Computed properties of BaCuZn2 (R-3m)

The starting structure is a calculated one from the Alexandria database (agm003189773).

How was it computed?
Our DFT code relaxed the cell in r2SCAN, with our DFT code's soft PAW datasets, plane waves to 500 eV, Gaussian smearing of 0.1 eV. A copy was also relaxed with the hybrid HSE06 (our DFT code).

Computing times, on virtual CPUs of a shared AMD EPYC server
Method | k-points | One run
r2SCAN (our DFT code) | 10×10×10 | 56 s on 1 CPU
SCAN (VASP) | 10×10×10 | not given
OFR2 (VASP) | 10×10×10 | not given
HSE06 (our DFT code) | 8×8×8 | 60 s on 6 CPUs
HISS+SOC (our DFT code) | 8×8×8 | 2 min on 16 CPUs
One run is the wall time to compute the 4-atom cell from scratch, at fixed geometry with those k-points, plus any analysis of its bands, orbitals and charges, which differs between methods.

The plasma energy is the unscreened one, from the bands' slopes on the Fermi surface, which was sampled on a fine grid of its own, and not on the k-mesh. It is not the plasmon's energy, which is shifted by transitions between bands. Among metals that have been measured, Drude fits to optical data mostly come within 10% of such values for simple and noble metals. They are up to about 40% lower for transition metals and their compounds, and lower still for strongly correlated ones. The mean over directions is a root mean square, and can be far from the value in any one direction: here the values in the basal plane and along c differ by a factor of up to 2.0. The product ρλ of resistivity and mean free path follows from the Fermi surface alone, which was sampled on a fine grid of its own, and not on the k-mesh. It assumes one mean free path λ for all electrons, and gives neither ρ nor λ by itself. The smaller it is, the less resistivity a thin film's or wire's surfaces add. As a guide to real films it is rough: among metals that have been measured, fits to resistivity against thickness match it for some, and are larger for most, at times tenfold. The mean over directions is a harmonic one, and can be far from the value in any one direction: here the values in the basal plane and along c differ by a factor of up to 2.5. HSE06 tends to make a metal's bands too wide and its moments too large, so a GGA is often nearer to measurement.

Where are the atoms?
data_BaCuZn2
_symmetry_space_group_name_H-M 'R-3m'
_symmetry_Int_Tables_number 166
_cell_length_a 4.309
_cell_length_b 4.309
_cell_length_c 17.494
_cell_angle_alpha 90
_cell_angle_beta 90
_cell_angle_gamma 120
loop_
_atom_site_label
_atom_site_fract_x
_atom_site_fract_y
_atom_site_fract_z
Cu1 0 0 0.5
Zn1 0 0 0.1891
Ba1 0 0 0

What does the calculation predict?
Formation energy (eV/atom): r2SCAN gives −0.174, HSE06 gives −0.152
Volume per atom (Å³): r2SCAN gives 23.44, HSE06 gives 24.55
Drude plasma energy (mean over directions), in eV: r2SCAN gives 5.15
Resistivity times mean free path, ρλ (mean over directions), in 10⁻¹⁶ Ω m²: r2SCAN gives 13.0

It has no band gap in r2SCAN. It has none in HSE06 or HISS+SOC either. LDA in the program GPAW disagrees on the volume per atom, giving 21.71 Å³.

What is known of its stability?
At 0 K, r2SCAN finds no imaginary vibration at the zone centre, though PBEsol in our DFT code finds an imaginary vibration in a supercell of 256 atoms, which may only come from too few k-points.